Relaxed structures: SnO2

In SnO2, one Sn atom in 16 was replaced by Be, Zr or Rh. All runs used one cell of 48 atoms, in which the atoms and the lattice relaxed.

Be substituting for Sn in SnO2 (P42/mnm), 1 in 16, spin-polarized, relaxed in HSE06:
48
Lattice="-4.7701 4.8322 -6.3104 -4.7353 -4.7979 6.3104 -4.7701 4.8322 6.3104" pbc="T T T"
O -6.203 3.357 -3.197
Sn -4.823 4.875 -3.241
O -3.849 3.872 -1.654
Sn -7.146 2.424 -1.59
Sn -2.405 2.402 -1.595
O -5.691 5.691 -1.588
Sn -7.089 7.141 -1.579
O -3.362 1.515 -0.01
O -8.151 1.565 -0.01
O -6.194 3.319 -0.01
Sn -4.714 4.736 -0.01
O -8.089 6.305 -0.01
O -10.363 1.052 1.437
O -8.469 -0.916 1.583
O -3.835 -0.937 1.564
O -5.715 0.92 1.564
Sn -7.146 2.424 1.569
Sn -2.405 2.402 1.574
O -8.583 3.912 1.568
O -3.849 3.872 1.633
O -10.456 5.735 1.587
O -5.691 5.691 1.567
Sn -7.089 7.141 1.558
O -6.198 -1.492 3.12
Sn -4.758 -0.014 3.137
O -3.277 1.427 3.149
O -8.057 1.488 3.144
O -8.047 6.259 3.141
O -10.969 3.34 3.17
O -6.203 3.357 3.176
Sn -9.528 4.818 3.153
Sn -4.823 4.875 3.22
O -3.812 -0.921 4.722
O -5.686 0.903 4.702
O -8.605 3.895 4.726
O -10.485 5.752 4.725
Sn -7.12 2.421 4.765
Be -4.871 -3.769 6.3
O -6.214 -1.46 6.3
Sn -4.769 0.006 6.3
O -8.097 1.438 6.3
O -10.94 3.313 6.3
O -6.187 3.261 6.3
Sn -9.527 4.829 6.3
Sn -7.12 2.421 7.835
O -8.057 1.488 9.456
O -8.469 -0.916 11.017
O -10.363 1.052 11.163

Be substituting for Sn in SnO2 (P42/mnm), 1 in 16, spin-polarized, relaxed in PBEsol:
48
Lattice="-4.7537 4.7931 -6.3699 -4.7614 -4.8009 6.3699 -4.7537 4.7931 6.3699" pbc="T T T"
Sn -4.765 4.782 -3.287
O -6.222 3.317 -3.206
Sn -7.154 2.367 -1.597
Sn -2.375 2.371 -1.596
O -3.835 3.843 -1.634
O -5.674 5.684 -1.636
Sn -7.13 7.159 -1.602
O -8.14 1.48 -0.011
O -3.349 1.477 -0.011
O -6.209 3.289 -0.011
Sn -4.749 4.75 -0.011
O -8.027 6.202 -0.011
O -10.359 0.964 1.426
O -8.534 -0.955 1.586
O -3.835 -0.949 1.572
O -5.703 0.897 1.583
Sn -7.154 2.367 1.576
Sn -2.375 2.371 1.575
O -8.59 3.846 1.584
O -3.835 3.843 1.613
O -10.422 5.706 1.589
O -5.674 5.684 1.615
Sn -7.13 7.159 1.581
O -6.19 -1.508 3.179
Sn -4.753 -0.023 3.169
O -3.265 1.402 3.156
O -8.062 1.451 3.179
O -10.944 3.285 3.17
O -6.222 3.317 3.185
Sn -9.507 4.77 3.18
O -8.018 6.195 3.192
Sn -4.765 4.782 3.266
O -3.836 -0.947 4.764
O -5.669 0.913 4.76
Sn -7.123 2.381 4.785
O -8.589 3.844 4.777
O -10.457 5.69 4.765
Be -4.839 -3.971 6.359
O -6.234 -1.454 6.359
Sn -4.756 -0.016 6.359
O -8.076 1.423 6.359
O -10.925 3.256 6.359
O -6.198 3.313 6.359
Sn -9.526 4.771 6.359
Sn -7.123 2.381 7.933
O -8.062 1.451 9.54
O -8.534 -0.955 11.133
O -10.359 0.964 11.292

Be substituting for Sn in SnO2 (P42/mnm), 1 in 16, spin-polarized, relaxed in r2SCAN:
48
Lattice="-4.7567 4.8228 -6.3389 -4.7351 -4.8015 6.3389 -4.7567 4.8228 6.3389" pbc="T T T"
Sn -4.799 4.851 -3.261
O -6.197 3.346 -3.203
O -3.837 3.868 -1.651
Sn -7.134 2.405 -1.592
Sn -2.397 2.393 -1.598
O -5.674 5.697 -1.604
Sn -7.094 7.146 -1.586
O -8.134 1.538 -0.011
O -3.356 1.5 -0.011
O -6.187 3.317 -0.011
Sn -4.714 4.747 -0.011
O -8.06 6.269 -0.011
O -10.345 1.03 1.438
O -8.476 -0.933 1.588
O -3.821 -0.948 1.568
O -5.699 0.913 1.572
Sn -7.134 2.405 1.571
Sn -2.397 2.393 1.577
O -8.573 3.887 1.578
O -3.837 3.868 1.63
O -10.426 5.733 1.589
O -5.674 5.697 1.583
Sn -7.094 7.146 1.565
O -6.197 -1.489 3.138
Sn -4.748 -0.018 3.15
O -3.267 1.414 3.156
O -8.043 1.472 3.158
O -10.953 3.334 3.18
O -6.197 3.346 3.182
Sn -9.504 4.805 3.168
Sn -4.799 4.851 3.24
O -8.024 6.237 3.162
O -3.817 -0.936 4.74
O -5.67 0.91 4.729
O -10.455 5.736 4.746
Sn -7.103 2.408 4.774
O -8.578 3.875 4.75
Be -4.857 -3.825 6.328
O -6.213 -1.459 6.328
Sn -4.759 -0.009 6.328
O -8.065 1.443 6.328
O -10.917 3.296 6.328
O -6.166 3.306 6.328
Sn -9.509 4.809 6.328
Sn -7.103 2.408 7.883
O -8.043 1.472 9.499
O -8.476 -0.933 11.068
O -10.345 1.03 11.219

Zr substituting for Sn in SnO2 (P42/mnm), 1 in 16, relaxed in HSE06:
{"group": "Fmmm", "cell": {"a": 12.773, "b": 13.462, "c": 13.477}, "sites": [["O", "8i", 0, 0, 0.1552], ["O", "8i", 0, 0, 0.3482], ["O", "16j", 0.25, 0.25, 0.0972], ["O", "16m", 0, 0.2492, 0.0968], ["O", "16n", 0.2495, 0, 0.1531], ["O", "16o", 0.1247, 0.097, 0.5], ["O", "16o", 0.1269, 0.0977, 0], ["O", "32p", 0.1249, 0.1531, 0.2504], ["Sn", "4b", 0, 0, 0.5], ["Sn", "8c", 0, 0.25, 0.25], ["Sn", "8f", 0.25, 0.25, 0.25], ["Sn", "8g", 0.2491, 0, 0.5], ["Sn", "16n", 0.125, 0, 0.2513], ["Sn", "16o", 0.1254, 0.2498, 0.5], ["Zr", "4a", 0, 0, 0]]}

Zr substituting for Sn in SnO2 (P42/mnm), 1 in 16, relaxed in PBEsol:
{"group": "Fmmm", "cell": {"a": 12.861, "b": 13.499, "c": 13.514}, "sites": [["O", "8i", 0, 0, 0.1549], ["O", "8i", 0, 0, 0.3481], ["O", "16j", 0.25, 0.25, 0.0972], ["O", "16m", 0, 0.2491, 0.0967], ["O", "16n", 0.2494, 0, 0.1531], ["O", "16o", 0.1248, 0.097, 0.5], ["O", "16o", 0.1262, 0.0973, 0], ["O", "32p", 0.1249, 0.1531, 0.2503], ["Sn", "4b", 0, 0, 0.5], ["Sn", "8c", 0, 0.25, 0.25], ["Sn", "8f", 0.25, 0.25, 0.25], ["Sn", "8g", 0.2492, 0, 0.5], ["Sn", "16n", 0.1249, 0, 0.2513], ["Sn", "16o", 0.1254, 0.2499, 0.5], ["Zr", "4a", 0, 0, 0]]}

Zr substituting for Sn in SnO2 (P42/mnm), 1 in 16, relaxed in r2SCAN:
{"group": "Fmmm", "cell": {"a": 12.822, "b": 13.476, "c": 13.492}, "sites": [["O", "8i", 0, 0, 0.1553], ["O", "8i", 0, 0, 0.3483], ["O", "16j", 0.25, 0.25, 0.0974], ["O", "16m", 0, 0.2491, 0.0969], ["O", "16n", 0.2494, 0, 0.153], ["O", "16o", 0.1247, 0.0971, 0.5], ["O", "16o", 0.127, 0.0978, 0], ["O", "32p", 0.1249, 0.153, 0.2504], ["Sn", "4b", 0, 0, 0.5], ["Sn", "8c", 0, 0.25, 0.25], ["Sn", "8f", 0.25, 0.25, 0.25], ["Sn", "8g", 0.2491, 0, 0.5], ["Sn", "16n", 0.125, 0, 0.2514], ["Sn", "16o", 0.1254, 0.2498, 0.5], ["Zr", "4a", 0, 0, 0]]}

Rh substituting for Sn in SnO2 (P42/mnm), 1 in 16, spin-polarized, relaxed in HSE06:
{"group": "Fmmm", "cell": {"a": 12.739, "b": 13.391, "c": 13.407}, "sites": [["O", "8h", 0, 0.1464, 0], ["O", "8h", 0, 0.1559, 0.5], ["O", "16k", 0.25, 0.0967, 0.25], ["O", "16m", 0, 0.0973, 0.2513], ["O", "16n", 0.1218, 0, 0.0948], ["O", "16n", 0.125, 0, 0.4029], ["O", "16o", 0.2487, 0.1532, 0.5], ["O", "32p", 0.1249, 0.2485, 0.153], ["Rh", "4a", 0, 0, 0], ["Sn", "4b", 0, 0, 0.5], ["Sn", "8c", 0, 0.25, 0.25], ["Sn", "8f", 0.25, 0.25, 0.25], ["Sn", "8g", 0.2491, 0, 0], ["Sn", "16n", 0.1243, 0, 0.2488], ["Sn", "16o", 0.1251, 0.2474, 0]]}

Rh substituting for Sn in SnO2 (P42/mnm), 1 in 16, spin-polarized, relaxed in PBEsol:
{"group": "Fmmm", "cell": {"a": 12.834, "b": 13.432, "c": 13.443}, "sites": [["O", "8h", 0, 0.1464, 0], ["O", "8h", 0, 0.156, 0.5], ["O", "16k", 0.25, 0.0966, 0.25], ["O", "16m", 0, 0.0972, 0.2516], ["O", "16n", 0.1212, 0, 0.0944], ["O", "16n", 0.125, 0, 0.4029], ["O", "16o", 0.2486, 0.1533, 0.5], ["O", "32p", 0.1249, 0.2482, 0.1531], ["Rh", "4a", 0, 0, 0], ["Sn", "4b", 0, 0, 0.5], ["Sn", "8c", 0, 0.25, 0.25], ["Sn", "8f", 0.25, 0.25, 0.25], ["Sn", "8g", 0.2491, 0, 0], ["Sn", "16n", 0.1243, 0, 0.2487], ["Sn", "16o", 0.125, 0.2473, 0]]}

Rh substituting for Sn in SnO2 (P42/mnm), 1 in 16, spin-polarized, relaxed in r2SCAN:
{"group": "Fmmm", "cell": {"a": 12.793, "b": 13.41, "c": 13.424}, "sites": [["O", "8h", 0, 0.1471, 0], ["O", "8h", 0, 0.1555, 0.5], ["O", "16k", 0.25, 0.0968, 0.25], ["O", "16m", 0, 0.0974, 0.2513], ["O", "16n", 0.1223, 0, 0.0951], ["O", "16n", 0.1249, 0, 0.4028], ["O", "16o", 0.2488, 0.1531, 0.5], ["O", "32p", 0.1249, 0.2485, 0.1529], ["Rh", "4a", 0, 0, 0], ["Sn", "4b", 0, 0, 0.5], ["Sn", "8c", 0, 0.25, 0.25], ["Sn", "8f", 0.25, 0.25, 0.25], ["Sn", "8g", 0.2492, 0, 0], ["Sn", "16n", 0.1243, 0, 0.249], ["Sn", "16o", 0.1251, 0.2476, 0]]}
